Relaxed structures: Pt3Ag2

In Pt3Ag2, one Pt atom in 21 (next to 3 Ag and 9 Pt) was replaced by Fe, Zn or Ir. All runs used one cell of 35 atoms, in which the atoms and the lattice relaxed.

Pt3Ag2 (P-3m1), relaxed in r2SCAN:
{"group": "P-3m1", "cell": {"a": 2.768, "c": 11.972}, "sites": [["Ag", "2d", "1/3", "2/3", 0.7999], ["Pt", "1a", 0, 0, 0], ["Pt", "2d", "1/3", "2/3", 0.3998]]}

Pt3Ag2 (P-3m1), relaxed in PBEsol:
{"group": "P-3m1", "cell": {"a": 2.755, "c": 11.806}, "sites": [["Ag", "2d", "1/3", "2/3", 0.8001], ["Pt", "1a", 0, 0, 0], ["Pt", "2d", "1/3", "2/3", 0.4001]]}

Pt3Ag2 (P-3m1), relaxed in HSE06:
{"group": "P-3m1", "cell": {"a": 2.759, "c": 12.04}, "sites": [["Ag", "2d", "1/3", "2/3", 0.2003], ["Pt", "1a", 0, 0, 0], ["Pt", "2d", "1/3", "2/3", 0.6003]]}

Fe substituting for Pt (next to 3 Ag and 9 Pt) in Pt3Ag2 (P-3m1), 1 in 21, spin-polarized, relaxed in r2SCAN:
{"group": "P3", "cell": {"a": 7.335, "c": 11.906}, "sites": [["Ag", "1a", 0, 0, 0.7988], ["Ag", "1b", "1/3", "2/3", 0.2009], ["Ag", "3d", 0.0475, 0.2371, 0.2018], ["Ag", "3d", 0.1426, 0.7136, 0.7988], ["Ag", "3d", 0.4284, 0.1431, 0.7993], ["Ag", "3d", 0.4763, 0.3808, 0.2001], ["Fe", "1a", 0, 0, 0.4212], ["Pt", "1b", "1/3", "2/3", 0.597], ["Pt", "1c", "2/3", "1/3", 0.9998], ["Pt", "3d", 0.0484, 0.2394, 0.5973], ["Pt", "3d", 0.0955, 0.4761, 0.9996], ["Pt", "3d", 0.1374, 0.715, 0.3991], ["Pt", "3d", 0.238, 0.1904, 0.0004], ["Pt", "3d", 0.4232, 0.1388, 0.3994], ["Pt", "3d", 0.4758, 0.3797, 0.5984]]}

Fe substituting for Pt (next to 3 Ag and 9 Pt) in Pt3Ag2 (P-3m1), 1 in 21, spin-polarized, relaxed in PBEsol:
{"group": "P3", "cell": {"a": 7.291, "c": 11.752}, "sites": [["Ag", "1b", "1/3", "2/3", 0.7989], ["Ag", "1c", "2/3", "1/3", 0.2006], ["Ag", "3d", 0.048, 0.2384, 0.7995], ["Ag", "3d", 0.0967, 0.4774, 0.2021], ["Ag", "3d", 0.2379, 0.1902, 0.2], ["Ag", "3d", 0.4761, 0.3807, 0.7991], ["Fe", "1b", "1/3", "2/3", 0.4164], ["Pt", "1a", 0, 0, 0.9998], ["Pt", "1c", "2/3", "1/3", 0.5973], ["Pt", "3d", 0.0491, 0.2428, 0.3998], ["Pt", "3d", 0.0947, 0.4761, 0.5967], ["Pt", "3d", 0.1429, 0.7142, 0.0005], ["Pt", "3d", 0.2374, 0.1908, 0.5986], ["Pt", "3d", 0.4288, 0.1426, 0.9998], ["Pt", "3d", 0.4719, 0.3818, 0.3995]]}

Zn substituting for Pt (next to 3 Ag and 9 Pt) in Pt3Ag2 (P-3m1), 1 in 21, relaxed in r2SCAN:
{"group": "P3", "cell": {"a": 7.332, "c": 11.915}, "sites": [["Ag", "1a", 0, 0, 0.7993], ["Ag", "1c", "2/3", "1/3", 0.2002], ["Ag", "3d", 0.0955, 0.4762, 0.2002], ["Ag", "3d", 0.1432, 0.7147, 0.7993], ["Ag", "3d", 0.2375, 0.1899, 0.202], ["Ag", "3d", 0.4288, 0.1426, 0.7992], ["Pt", "1b", "1/3", "2/3", 0.9998], ["Pt", "1c", "2/3", "1/3", 0.598], ["Pt", "3d", 0.0476, 0.238, 0.0008], ["Pt", "3d", 0.0958, 0.4745, 0.5984], ["Pt", "3d", 0.1403, 0.7148, 0.3996], ["Pt", "3d", 0.239, 0.1905, 0.5985], ["Pt", "3d", 0.4251, 0.1393, 0.399], ["Pt", "3d", 0.4761, 0.3808, 0.9996], ["Zn", "1a", 0, 0, 0.4129]]}

Zn substituting for Pt (next to 3 Ag and 9 Pt) in Pt3Ag2 (P-3m1), 1 in 21, relaxed in PBEsol:
{"group": "P3", "cell": {"a": 7.292, "c": 11.763}, "sites": [["Ag", "1a", 0, 0, 0.2005], ["Ag", "1b", "1/3", "2/3", 0.8], ["Ag", "3d", 0.0475, 0.8101, 0.7981], ["Ag", "3d", 0.1426, 0.4287, 0.2005], ["Ag", "3d", 0.4284, 0.2854, 0.2004], ["Ag", "3d", 0.4763, 0.0955, 0.8], ["Pt", "1b", "1/3", "2/3", 0.4019], ["Pt", "1c", "2/3", "1/3", 0.0001], ["Pt", "3d", 0.0484, 0.8097, 0.4019], ["Pt", "3d", 0.0953, 0.6193, 0.0002], ["Pt", "3d", 0.1398, 0.4259, 0.6006], ["Pt", "3d", 0.238, 0.0476, 0.9992], ["Pt", "3d", 0.4261, 0.2854, 0.6], ["Pt", "3d", 0.4746, 0.0957, 0.4014], ["Zn", "1a", 0, 0, 0.5906]]}

Ir substituting for Pt (next to 3 Ag and 9 Pt) in Pt3Ag2 (P-3m1), 1 in 21, relaxed in r2SCAN:
{"group": "P3", "cell": {"a": 7.324, "c": 11.954}, "sites": [["Ag", "1a", 0, 0, 0.7995], ["Ag", "1b", "1/3", "2/3", 0.1999], ["Ag", "3d", 0.0473, 0.2363, 0.2015], ["Ag", "3d", 0.143, 0.7143, 0.7994], ["Ag", "3d", 0.4283, 0.1429, 0.8], ["Ag", "3d", 0.4767, 0.3817, 0.1993], ["Ir", "1a", 0, 0, 0.4132], ["Pt", "1b", "1/3", "2/3", 0.5987], ["Pt", "1c", "2/3", "1/3", 0.9995], ["Pt", "3d", 0.0468, 0.2392, 0.5987], ["Pt", "3d", 0.0953, 0.4758, 0], ["Pt", "3d", 0.1418, 0.7161, 0.3988], ["Pt", "3d", 0.2378, 0.1904, 0.0001], ["Pt", "3d", 0.4261, 0.142, 0.3985], ["Pt", "3d", 0.4788, 0.3832, 0.6001]]}

Ir substituting for Pt (next to 3 Ag and 9 Pt) in Pt3Ag2 (P-3m1), 1 in 21, relaxed in PBEsol:
{"group": "P3", "cell": {"a": 7.287, "c": 11.791}, "sites": [["Ag", "1a", 0, 0, 0.8002], ["Ag", "1c", "2/3", "1/3", 0.2001], ["Ag", "3d", 0.095, 0.6188, 0.1999], ["Ag", "3d", 0.1435, 0.4284, 0.8007], ["Ag", "3d", 0.2379, 0.0476, 0.2004], ["Ag", "3d", 0.4302, 0.286, 0.7988], ["Ir", "1c", "2/3", "1/3", 0.5891], ["Pt", "1a", 0, 0, 0.4016], ["Pt", "1b", "1/3", "2/3", 0.0004], ["Pt", "3d", 0.0472, 0.8092, 0], ["Pt", "3d", 0.0929, 0.6175, 0.6009], ["Pt", "3d", 0.1449, 0.4289, 0.4004], ["Pt", "3d", 0.2407, 0.0492, 0.6008], ["Pt", "3d", 0.4279, 0.2863, 0.4012], ["Pt", "3d", 0.4762, 0.0954, 0.9998]]}

Ir substituting for Pt (next to 3 Ag and 9 Pt) in Pt3Ag2 (P-3m1), 1 in 21, relaxed in HSE06:
{"group": "P3", "cell": {"a": 7.302, "c": 12.009}, "sites": [["Ag", "1a", 0, 0, 0.7992], ["Ag", "1b", "1/3", "2/3", 0.2012], ["Ag", "3d", 0.0477, 0.8097, 0.2009], ["Ag", "3d", 0.1441, 0.4301, 0.7985], ["Ag", "3d", 0.4285, 0.2852, 0.8003], ["Ag", "3d", 0.4762, 0.095, 0.2001], ["Ir", "1b", "1/3", "2/3", 0.5885], ["Pt", "1a", 0, 0, 0.4011], ["Pt", "1c", "2/3", "1/3", 0.0003], ["Pt", "3d", 0.0499, 0.8076, 0.6008], ["Pt", "3d", 0.0956, 0.6192, 0.0001], ["Pt", "3d", 0.1402, 0.4279, 0.4016], ["Pt", "3d", 0.2379, 0.0473, 0.9998], ["Pt", "3d", 0.4289, 0.2832, 0.4], ["Pt", "3d", 0.4739, 0.0922, 0.6013]]}
